Computed properties of GaYSb2 (P3m1)

GaYSb2 was derived from GaAlN2 (P3m1; itself made from GaN by substitution) by replacing Al by Y, then replacing N by Sb.

PBE: plane-wave DFT (VASP), gave the structure
G0W0@PBE: many-body GW (ABINIT), at the PBE geometry
PET-MAD-S 1.6+D3(BJ): machine-learned potential, relaxed for itself

Computing times, on virtual CPUs of a shared server
Method | k-points | One run
PBE (VASP) | 7×7×4 | not given
r2SCAN (GPAW) | 7×7×4 | 3.1 min on 4 CPUs
PBE0 (PySCF) | 4×4×2 | not given
G0W0@PBE (ABINIT) | 3×3×2 | not given
PET-MAD-S 1.6+D3(BJ) | n/a | under 1 s on 1 CPU
One run is the wall time to compute the 4-atom cell from scratch, at fixed geometry with those k-points, plus any analysis of its bands, orbitals and charges, which differs between methods.

A machine-learned potential finds that this structure, once disturbed, distorts and gains at least 91 meV per atom. The G0W0@PBE gap is rough, as its k-mesh is coarse.

The crystal is trigonal (P3m1). Its primitive cell in JSON:
{"lattice_angstrom": [[4.5742, 0.0, 0.0], [-2.2871, 3.9614, 0.0], [0.0, 0.0, 7.9937]], "species": ["Sb", "Sb", "Y", "Ga"], "fractional": [[0.0, 0.0, 0.8434], [0.6667, 0.3333, 0.3955], [0.6667, 0.3333, 0.0067], [0.0, 0.0, 0.5043]]}

Y has 4 Sb at 2.95 to 3.11 Å; Ga has 4 Sb at 2.71 to 2.78 Å.

At 0 K, PBE finds almost no stiffness against one strain, though PBE in the program Quantum ESPRESSO finds no imaginary vibration at the zone centre.

Method | Band gap (eV) | Formation energy (eV/atom) | Volume per atom (Å³) | Highest TO phonon at Γ (cm⁻¹)
PBE | 0.18 | −0.274 | 36.21 | 185
G0W0@PBE | 0.49 | n/a | n/a | n/a
PET-MAD-S 1.6+D3(BJ) | n/a | −0.368 | 34.71 | 194

The hybrid PBE0 in the program PySCF disagrees on the band gap, giving 1.22 eV.